Relaxed structures: TiN

In TiN, every Ti atom was replaced by Sc, V or Ta. Each began in the structure of TiN, and the atoms and the lattice relaxed within its symmetry.

VN (Fm-3m), unstable to distortion according to a learned potential, relaxed in PBEsol (VASP):
{"group": "Fm-3m", "cell": {"a": 4.076}, "sites": [["N", "4a", 0, 0, 0], ["V", "4b", 0, 0, 0.5]]}

VN (Fm-3m), held on the lattice of TiN, spin-polarized, relaxed in PBEsol (VASP):
{"group": "Fm-3m", "cell": {"a": 4.206}, "sites": [["N", "4a", 0, 0, 0], ["V", "4b", 0, 0, 0.5]]}

VN (Fm-3m), held on the lattice of TiN, spin-polarized, relaxed in r2SCAN (VASP) (doubtful):
{"group": "Fm-3m", "cell": {"a": 4.24}, "sites": [["N", "4a", 0, 0, 0], ["V", "4b", 0, 0, 0.5]]}
